Relaxed structures: HfMoO5

A uniaxial stress strained HfMoO5 along [100]. Positive strain is tensile. Indices refer to the conventional cell of the ordered crystal (C2/m). The atoms and the rest of the lattice relaxed, so that the only stress is the imposed one.

HfMoO5 (C2/m), relaxed in PBEsol:
{"group": "C2/m", "cell": {"a": 7.709, "b": 7.731, "c": 6.925, "beta": 107.37}, "sites": [["Hf", "4i", 0.1777, 0, 0.1943], ["Mo", "4i", 0.1791, 0.5, 0.2231], ["O", "4i", 0.0717, 0.5, 0.8557], ["O", "4i", 0.0998, 0, 0.8744], ["O", "4i", 0.2491, 0, 0.5085], ["O", "8j", 0.1905, 0.2639, 0.1993]]}

HfMoO5 (C2/m), -0.8% uniaxial strain along [100], relaxed in PBEsol:
{"group": "C2/m", "cell": {"a": 7.647, "b": 7.734, "c": 6.957, "beta": 107.23}, "sites": [["Hf", "4i", 0.1784, 0, 0.1958], ["Mo", "4i", 0.1811, 0.5, 0.2252], ["O", "4i", 0.0707, 0.5, 0.8548], ["O", "4i", 0.1008, 0, 0.8767], ["O", "4i", 0.2461, 0, 0.5077], ["O", "8j", 0.1916, 0.2637, 0.2017]]}

HfMoO5 (C2/m), -1.6% uniaxial strain along [100], relaxed in PBEsol (doubtful):
{"group": "C2/m", "cell": {"a": 7.586, "b": 7.677, "c": 7.17, "beta": 107.45}, "sites": [["Hf", "4i", 0.1817, 0, 0.1898], ["Mo", "4i", 0.1976, 0.5, 0.2501], ["O", "4i", 0.0508, 0.5, 0.8208], ["O", "4i", 0.1033, 0, 0.885], ["O", "4i", 0.217, 0, 0.4927], ["O", "8j", 0.2066, 0.2638, 0.2114]]}

HfMoO5 (C2/m), -2.4% uniaxial strain along [100], relaxed in PBEsol:
{"group": "C2/m", "cell": {"a": 7.524, "b": 7.671, "c": 7.225, "beta": 107.53}, "sites": [["Hf", "4i", 0.1829, 0, 0.1906], ["Mo", "4i", 0.2027, 0.5, 0.255], ["O", "4i", 0.0467, 0.5, 0.8159], ["O", "4i", 0.1048, 0, 0.888], ["O", "4i", 0.2101, 0, 0.4895], ["O", "8j", 0.2115, 0.2634, 0.2165]]}

HfMoO5 (C2/m), -2.4% uniaxial strain along [100], other dimensions held, relaxed in PBEsol:
{"group": "C2/m", "cell": {"a": 7.524, "b": 7.73, "c": 6.913, "beta": 106.98}, "sites": [["Hf", "4i", 0.179, 0, 0.2012], ["Mo", "4i", 0.181, 0.5, 0.2213], ["O", "4i", 0.0747, 0.5, 0.8623], ["O", "4i", 0.1015, 0, 0.8776], ["O", "4i", 0.2474, 0, 0.5096], ["O", "8j", 0.1898, 0.2633, 0.2034]]}
